Pb4AsSbBr2 (P2/m)

The starting structure is a calculated one from the Alexandria database (agm004813949).

Method
r2SCAN: meta-GGA DFT (VASP), gave the structure
PBEsol: plane-wave DFT (VASP), relaxed for itself
PET-OMat-S: machine-learned potential, relaxed for itself
SCAN: meta-GGA DFT (VASP), relaxed for itself

Computing times, on virtual CPUs of a shared Intel Xeon server
Method | k-points | One run
r2SCAN (VASP) | 4×6×4 | not given
r2SCAN (GPAW) | 4×6×4 | 4.3 min on 8 CPUs
PBEsol (VASP) | 4×6×4 | not given
SCAN (VASP) | 4×6×4 | not given
HSE06 (VASP) | 2×4×2 | not given
PET-OMat-S | n/a | under 1 s on 1 CPU
One run is the wall time to compute the 8-atom cell from scratch, at fixed geometry with those k-points, plus any analysis of its bands, orbitals and charges, which differs between methods. Semilocal runs correct the energies, forces and stresses of HSE06 (VASP) for a coarse k-mesh, and a single run's time leaves them out.

The formation energy's elemental references include the Br2 molecule.

Structure
The crystal is monoclinic (P2/m). Its primitive cell in JSON:
{"lattice_angstrom": [[7.7484, 0.0, -0.0049], [0.0, 4.4845, 0.0], [-2.5965, 0.0, 7.4802]], "species": ["As", "Br", "Br", "Sb", "Pb", "Pb", "Pb", "Pb"], "fractional": [[0.5, 0.5, 0.0], [0.0, 0.5, 0.5], [0.5, 0.0, 0.5], [0.0, 0.0, 0.0], [0.2719, 0.0, 0.7856], [0.7281, 0.0, 0.2144], [0.2512, 0.5, 0.2188], [0.7488, 0.5, 0.7812]]}

Properties
Property | Method and value
Formation energy (eV/atom) | r2SCAN gives −0.527, PBEsol gives −0.401, PET-OMat-S gives −0.422
Volume per atom (Å³) | r2SCAN gives 32.48, PBEsol gives 31.09, PET-OMat-S gives 33.19, SCAN gives 31.80
Bulk modulus (GPa) | PET-OMat-S gives 33

It has no band gap in r2SCAN. It has none in HSE06 either. VdW-DF2 in the program VASP disagrees on the volume per atom, giving 36.20 Å³.

Stability
At 0 K, PET-OMat-S finds no imaginary vibration in a supercell of 64 atoms.